Li8P2BrCl (P2/m)

Li8P2BrCl was built from Li4PCl (R-3m; itself made from Li2S by substitution) by replacing 50% of the Cl by Br in an ordered pattern.

Structure relaxed by PBEsol in the program GPAW. Also run on that structure: G0W0@PBE (VASP). Relaxed separately: the machine-learned potential SevenNet-l3i5+D3(BJ) and r2SCAN (VASP).

Computing times, on virtual CPUs of a shared server
Method | k-points | One run
PBEsol (GPAW) | 7×4×4 | 84 s on 2 CPUs
r2SCAN (VASP) | 7×4×4 | not given
PBEsol0 (VASP) | 4×2×2 | not given
G0W0@PBE (VASP) | 3×2×2 | not given
SevenNet-l3i5+D3(BJ) | n/a | under 1 s on 1 CPU
One run is the wall time to compute the 12-atom cell from scratch, at fixed geometry with those k-points, plus any analysis of its bands, orbitals and charges, which differs between methods.

The G0W0@PBE gap is rough, as its k-mesh is coarse. The formation energy's elemental references include the Br2 molecule and orthorhombic P.

Monoclinic, P2/m (No. 10), with a = 7.331 Å, b = 4.234 Å, c = 7.613 Å, β = 108.9°
Li 2m (0.097, 0, 0.326), 2n (0.623, 1/2, 0.327), 2n (0.848, 1/2, 0.046), 2m (0.355, 0, 0.062)
P 1a (0, 0, 0), 1e (1/2, 1/2, 0)
Br 1g (1/2, 0, 1/2)
Cl 1f (0, 1/2, 1/2)

At 0 K, PBEsol finds it unstable, with imaginary vibration at the zone centre (down to 37i cm⁻¹).

Property | PBEsol | G0W0@PBE | SevenNet-l3i5+D3(BJ) | r2SCAN
Band gap (eV) | 0.66 | 1.92 | n/a | 1.29
Formation energy (eV/atom) | −0.951 | n/a | −0.977 | −1.085
Volume per atom (Å³) | 18.63 | n/a | 17.40 | 18.89
Bulk modulus (GPa) | 24 | n/a | 33 | n/a
Harmonic-mean electron mass (m_e) | 0.304 | n/a | n/a | n/a
Shear modulus (GPa) | 18 | n/a | 20 | n/a

In PBEsol the gap is direct in this ordered cell; the valence edge is mainly P p.